Computed properties of Pt3Ni3Al2 (Pmmm)

The starting structure is that of Ni3Fe (Pm-3m), with half of the Ni replaced by Pt and Fe replaced by Al in one ordered arrangement.

How was it computed?
Structure relaxed by PBE in the program VASP. Relaxed separately: the machine-learned potential PET-OMat-S.

Computing times, on virtual CPUs of a shared server
Method | k-points | One run
PBE (VASP) | 11×10×5 | 2.6 min on 4 CPUs
PET-OMat-S | n/a | under 1 s on 1 CPU
One run is the wall time to compute the 8-atom cell from scratch, at fixed geometry with those k-points, plus any analysis of its bands, orbitals and charges, which differs between methods.

The density of states is a broadened average over interpolated bands, and can be 20% or more from the value at the Fermi level itself. Bulk Pt3Ni3Al2 was computed with parallel spins. At its relaxed geometry under PBE, one antiparallel start ends about 15 meV per magnetic atom higher, and no other order was tried.

What does the calculation predict?
Property | PBE | PET-OMat-S
Formation energy (eV/atom) | −0.622 | −0.623
Spin moment per atom (μB) | 0.17 | n/a
Volume per atom (Å³) | 13.27 | 13.21
Bulk modulus (GPa) | n/a | 199
Density of states at E_F (states/eV per atom) | 0.76 | n/a

It has no band gap in PBE, and the states at the Fermi level are mainly Ni d and Pt d.

What is known of its stability?
At 0 K, PET-OMat-S finds no imaginary vibration in a supercell of 32 atoms.

Where are the atoms?
data_Pt3Ni3Al2
_symmetry_space_group_name_H-M 'Pmmm'
_symmetry_Int_Tables_number 47
_cell_length_a 3.641
_cell_length_b 3.838
_cell_length_c 7.594
_cell_angle_alpha 90
_cell_angle_beta 90
_cell_angle_gamma 90
loop_
_atom_site_label
_atom_site_fract_x
_atom_site_fract_y
_atom_site_fract_z
Al1 0 0 0
Al2 0 0 0.5
Ni1 0.5 0.5 0
Ni2 0 0.5 0.2371
Pt1 0.5 0 0.2382
Pt2 0.5 0.5 0.5